Relaxed structures: Co6TiSiGe5

In Co6TiSiGe5, every Ti atom was replaced by Zr or Hf. Each began in the structure of Co6TiSiGe5, and the atoms and the lattice relaxed within its symmetry.

Co6ZrSiGe5 (P6mm), unstable to distortion according to a learned potential, relaxed in SCAN (VASP):
{"group": "P6mm", "cell": {"a": 4.976, "c": 7.635}, "sites": [["Co", "3c", 0, 0.5, 0.2525], ["Co", "3c", 0, 0.5, 0.7502], ["Ge", "1a", 0, 0, 0.6547], ["Ge", "2b", "1/3", "2/3", 0.0008], ["Ge", "2b", "1/3", "2/3", 0.5003], ["Si", "1a", 0, 0, 0.3367], ["Zr", "1a", 0, 0, 0.9985]]}

Co6HfSiGe5 (P6mm), unstable to distortion according to a learned potential, relaxed in SCAN (VASP):
{"group": "P6mm", "cell": {"a": 4.958, "c": 7.629}, "sites": [["Co", "3c", 0, 0.5, 0.2519], ["Co", "3c", 0, 0.5, 0.751], ["Ge", "1a", 0, 0, 0.6552], ["Ge", "2b", "1/3", "2/3", 0.0009], ["Ge", "2b", "1/3", "2/3", 0.5003], ["Hf", "1a", 0, 0, 0.9979], ["Si", "1a", 0, 0, 0.3356]]}
